Tl2CrI6O18 (R-3)

The starting structure is that of Ag2TiI6O18 (R-3), with Ti replaced by Cr, and Ag replaced by Tl.

VASP relaxed the atoms and the lattice in PBE+U, with PBE PAW potentials (O, Cr_pv, I, Tl_d), a 520 eV cutoff, Gaussian smearing of 0.05 eV, U = 3.7 eV on Cr d and 3×3×3 k-points along the computed cell's own vectors. r2SCAN was run once at that geometry, with no U, from the same starting spins. Its potential for Cr has the 3p shell in the core. The spins are collinear and spin–orbit coupling is left out, so no moment has an orbital part. An atom's moment is the part within a sphere round it, so the atoms' moments needn't add up to the cell's. In a test, such moments on V to Ni lay typically 0.2 to 0.4 μB from measured ordered moments.

Computing times, on virtual CPUs of a shared Intel Xeon server
Method | k-points | Work | Runs | Total CPU time
PBE+U (VASP) | 3×3×3 | 1 cell of 27 atoms, relaxed | 6 | 86 min
r2SCAN (VASP) | 3×3×3 | 1 cell of 27 atoms, fixed geometry | 1 | 56 min
A total includes any relaxation, mostly from another method's geometry, and further runs for band edges, spin states, other properties or references, whose cells and meshes can differ.

The PBE+U formation energy is against the pure elements, each relaxed by the same method but with no U on Cr. It includes the fitted corrections of Wang et al. (2021) that the Materials Project uses: −0.687 eV for each O and −1.999 eV for each Cr. In a test on known compounds, such values lay typically 0.05 eV per atom from measured enthalpies, and over 0.18 in one case of ten. It doesn't show whether the crystal is stable against other compounds.

The crystal is trigonal (R-3). Its 27-atom cell in JSON:
{"lattice_angstrom": [[5.7935, 3.3449, 3.8897], [-5.7935, 3.3449, 3.8897], [0.0, -6.6897, 3.8897]], "species": ["O", "O", "O", "O", "O", "O", "O", "O", "O", "O", "O", "O", "O", "O", "O", "O", "O", "O", "Cr", "I", "I", "I", "I", "I", "I", "Tl", "Tl"], "fractional": [[0.8227, 0.8209, 0.0535], [0.8209, 0.0535, 0.8227], [0.0535, 0.8227, 0.8209], [0.1773, 0.1791, 0.9465], [0.1791, 0.9465, 0.1773], [0.9465, 0.1773, 0.1791], [0.7927, 0.8845, 0.4077], [0.8845, 0.4077, 0.7927], [0.4077, 0.7927, 0.8845], [0.2073, 0.1155, 0.5923], [0.1155, 0.5923, 0.2073], [0.5923, 0.2073, 0.1155], [0.598, 0.5923, 0.1838], [0.5923, 0.1838, 0.598], [0.1838, 0.598, 0.5923], [0.402, 0.4077, 0.8162], [0.4077, 0.8162, 0.402], [0.8162, 0.402, 0.4077], [0.0, 0.0, 0.0], [0.6424, 0.8308, 0.2013], [0.8308, 0.2013, 0.6424], [0.2013, 0.6424, 0.8308], [0.3576, 0.1692, 0.7987], [0.1692, 0.7987, 0.3576], [0.7987, 0.3576, 0.1692], [0.6769, 0.6769, 0.6769], [0.3231, 0.3231, 0.3231]]}

Spin moments in μB, in the same order of atoms:
PBE+U: −0.04 −0.04 −0.04 −0.04 −0.04 −0.04 0.00 0.00 0.00 0.00 0.00 0.00 0.00 0.00 0.00 0.00 0.00 0.00 2.22 0.01 0.01 0.01 0.01 0.01 0.01 −0.02 −0.02
r2SCAN: −0.03 −0.03 −0.03 −0.03 −0.03 −0.03 −0.01 −0.01 −0.01 −0.01 −0.01 −0.01 0.00 0.00 0.00 0.00 0.00 0.00 2.15 0.01 0.01 0.01 0.01 0.01 0.01 −0.02 −0.02

Property | Method and value
Net spin moment of the 27-atom cell | PBE+U gives 2.00 μB, r2SCAN gives 2.00 μB
Formation energy | PBE+U gives −1.000 eV/atom
Volume | PBE+U gives 16.75 Å³ per atom

In PBE+U the state given has parallel spins, and a gap at the computed k-points. Its spins started with sizes of 4 μB on Cr. The crystal was relaxed from a start with parallel spins. No other order was tried, so the true one is left open. The relaxation kept the symmetry of the atoms and their starting spins. Any distortions of under 0.02 Å were then averaged out.